Relaxed structures: CSi7

Films of CSi7 with (010) faces were cut to different thicknesses. Each has the bulk's composition, and bare surfaces. Indices refer to the conventional cell of the ordered crystal (Cm). The in-plane lattice was held at the bulk's, and all atoms relaxed.

The (010) surface of CSi7 (Cm), 3.6 Å film, relaxed in PBEsol:
16
Lattice="6.3427 -0.0002 0 -2.1356 11.9457 0 0 0 14.8134" pbc="T T F"
Si -1.259 10.268 5.91
Si 5.016 1.607 6.123
Si 0.909 7.109 6.239
Si 3.27 11.385 6.933
Si -0.918 8.281 7.103
C 2.997 4.358 7.341
Si 0.328 11.171 7.266
Si 3.297 2.562 7.397
Si 2.229 8.535 7.416
Si 1.396 5.198 7.547
C 1.93 10.331 7.472
Si 0.15 2.308 7.71
Si 4.338 5.412 7.88
Si 1.977 1.136 8.574
Si 3.948 7.58 8.69
Si -0.191 4.295 8.903

The (010) surface of CSi7 (Cm), 5.4 Å film, relaxed in PBEsol:
24
Lattice="6.3427 -0.0002 0 -2.1356 11.9457 0 0 0 16.6267" pbc="T T F"
Si 5.218 1.503 6.039
Si 1.54 7.591 6.074
C 3.025 4.32 6.744
Si 3.271 2.556 6.785
Si 1.577 5.393 6.949
Si -0.592 7.915 6.999
Si -1.328 10.131 7.058
Si 3.035 11.328 7.07
Si 1.803 1.558 8.313
Si 5.835 2.12 8.313
Si -0.166 4.52 8.313
Si 3.821 4.969 8.313
Si 3.885 7.322 8.313
Si 1.755 8.566 8.313
C 1.858 10.488 8.313
Si 0.186 11.288 8.313
Si -0.592 7.915 9.628
Si -1.328 10.131 9.568
Si 3.035 11.328 9.556
Si 1.577 5.393 9.677
Si 3.271 2.556 9.842
C 3.025 4.32 9.882
Si 5.218 1.503 10.587
Si 1.54 7.591 10.552

The (010) surface of CSi7 (Cm), 7.3 Å film, relaxed in PBEsol:
32
Lattice="6.3427 -0.0002 0 -2.1356 11.9457 0 0 0 18.4401" pbc="T T F"
Si 5.149 1.383 5.892
Si 1.346 7.539 6.125
Si -1.031 10.586 6.537
Si 3.32 2.525 6.834
C 2.995 4.3 6.859
Si 1.471 5.283 6.931
Si -0.678 8.298 6.969
Si 3.132 11.363 7.187
Si -0.255 1.915 8.029
Si -0.165 4.284 8.189
Si 1.945 8.582 8.232
Si 3.918 5.032 8.277
Si 3.997 7.384 8.331
Si 2.017 1.465 8.386
C 2.032 10.487 8.455
Si 0.226 11.109 8.502
Si 1.294 5.136 9.938
C 3.1 4.514 9.985
Si 5.065 1.412 10.109
Si 0.949 7.438 10.054
Si 3.013 2.609 10.209
Si 2.85 11.005 10.163
Si -1.233 10.257 10.251
Si -1.323 7.888 10.411
Si 4.2 5.39 11.253
Si 0.389 2.326 11.471
Si 0.403 11.256 11.509
Si 2.252 8.497 11.606
C 1.927 10.273 11.581
Si 0.037 4.613 11.903
Si 2.414 1.567 12.315
Si 4.081 7.356 12.548

The (010) surface of CSi7 (Cm), 9.1 Å film, relaxed in PBEsol:
40
Lattice="6.3427 -0.0002 0 -2.1356 11.9457 0 0 0 20.2535" pbc="T T F"
Si 5.163 1.421 5.988
Si 1.399 7.559 6.097
Si -1.097 10.532 6.364
Si -0.682 8.275 6.831
Si 3.344 2.591 6.898
C 3.042 4.364 6.988
Si 1.538 5.363 7.02
Si 3.156 11.346 7.21
Si -0.237 1.972 8.114
Si 4.059 7.387 8.233
Si 2.006 8.522 8.207
Si 2.015 1.415 8.312
Si -0.121 4.346 8.299
Si 0.181 11.053 8.301
C 2.003 10.439 8.447
Si 3.943 5.053 8.456
Si 5.037 1.404 10.127
Si 3.015 2.557 10.127
C 3.112 4.473 10.127
Si 1.301 5.12 10.127
Si 1.124 7.497 10.127
Si -1.114 8.097 10.127
Si -1.16 10.416 10.127
Si 2.805 11.004 10.127
Si 3.943 5.053 11.797
C 2.003 10.439 11.806
Si 2.015 1.415 11.941
Si -0.121 4.346 11.954
Si 4.059 7.387 12.02
Si 2.006 8.522 12.046
Si 0.181 11.053 11.952
Si -0.237 1.972 12.139
Si 3.156 11.346 13.043
Si 1.538 5.363 13.233
C 3.042 4.364 13.265
Si 3.344 2.591 13.356
Si -0.682 8.275 13.423
Si -1.097 10.532 13.889
Si 1.399 7.559 14.156
Si 5.163 1.421 14.266
